Relaxed structures: Ge7Si

In Ge7Si, every Ge atom was replaced by C or Sn. Each began in the structure of Ge7Si, and the atoms and the lattice relaxed within its symmetry.

C7Si (P3m1), relaxed in PBEsol (VASP):
{"group": "P3m1", "cell": {"a": 2.654, "c": 8.871}, "sites": [["C", "1a", 0, 0, 0.1294], ["C", "1b", "1/3", "2/3", 0.073], ["C", "1b", "1/3", "2/3", 0.4366], ["C", "1b", "1/3", "2/3", 0.6077], ["C", "1b", "1/3", "2/3", 0.8997], ["C", "1c", "2/3", "1/3", 0.6661], ["C", "1c", "2/3", "1/3", 0.8419], ["Si", "1a", 0, 0, 0.3455]]}

Sn7Si (P3m1), relaxed in PBEsol (VASP):
{"group": "P3m1", "cell": {"a": 4.517, "c": 14.847}, "sites": [["Si", "1a", 0, 0, 0.3447], ["Sn", "1a", 0, 0, 0.1681], ["Sn", "1b", "1/3", "2/3", 0.1002], ["Sn", "1b", "1/3", "2/3", 0.3948], ["Sn", "1b", "1/3", "2/3", 0.5852], ["Sn", "1b", "1/3", "2/3", 0.911], ["Sn", "1c", "2/3", "1/3", 0.6527], ["Sn", "1c", "2/3", "1/3", 0.8433]]}
